Relaxed structures: Pb2SnTiO6

In Pb2SnTiO6, every Pb atom was replaced by Sr or Ba. Each began in the structure of Pb2SnTiO6, and the atoms and the lattice relaxed within its symmetry.

Pb2SnTiO6 (I4mm), relaxed in rSCAN (VASP):
{"group": "I4mm", "cell": {"a": 5.651, "c": 8.079}, "sites": [["O", "2a", 0, 0, 0.0323], ["O", "2a", 0, 0, 0.5453], ["O", "8c", 0.2451, 0.2451, 0.8024], ["Pb", "4b", 0, 0.5, 0.0004], ["Sn", "2a", 0, 0, 0.2783], ["Ti", "2a", 0, 0, 0.7776]]}

Pb2SnTiO6 (I4mm), relaxed in AM05 (SIESTA):
{"group": "I4mm", "cell": {"a": 5.682, "c": 8.121}, "sites": [["O", "2a", 0, 0, 0.0297], ["O", "2a", 0, 0, 0.5456], ["O", "8c", 0.2433, 0.2433, 0.7994], ["Pb", "4b", 0, 0.5, 0.0078], ["Sn", "2a", 0, 0, 0.2782], ["Ti", "2a", 0, 0, 0.7773]]}

Sr2SnTiO6 (Fm-3m), unstable to distortion according to a learned potential, relaxed in rSCAN (VASP):
{"group": "Fm-3m", "cell": {"a": 7.968}, "sites": [["O", "24e", 0, 0, 0.2554], ["Sn", "4a", 0, 0, 0], ["Sr", "8c", 0.25, 0.25, 0.25], ["Ti", "4b", 0, 0, 0.5]]}

Ba2SnTiO6 (I4/mmm), held on the lattice of Pb2SnTiO6, relaxed in PBEsol (VASP):
{"group": "I4/mmm", "cell": {"a": 5.657, "c": 8.084}, "sites": [["Ba", "4d", 0, 0.5, 0.25], ["O", "4e", 0, 0, 0.2563], ["O", "8h", 0.2435, 0.2435, 0.5], ["Sn", "2a", 0, 0, 0], ["Ti", "2b", 0, 0, 0.5]]}

Ba2SnTiO6 (I4/mmm), held on the lattice of Pb2SnTiO6, relaxed in rSCAN (VASP):
{"group": "I4/mmm", "cell": {"a": 5.651, "c": 8.081}, "sites": [["Ba", "4d", 0, 0.5, 0.25], ["O", "4e", 0, 0, 0.2556], ["O", "8h", 0.2443, 0.2443, 0.5], ["Sn", "2a", 0, 0, 0], ["Ti", "2b", 0, 0, 0.5]]}

Ba2SnTiO6 (I4/mmm), held on the lattice of Pb2SnTiO6, relaxed in AM05 (SIESTA):
{"group": "I4/mmm", "cell": {"a": 5.682, "c": 8.118}, "sites": [["Ba", "4d", 0, 0.5, 0.25], ["O", "4e", 0, 0, 0.2571], ["O", "8h", 0.2427, 0.2427, 0.5], ["Sn", "2a", 0, 0, 0], ["Ti", "2b", 0, 0, 0.5]]}
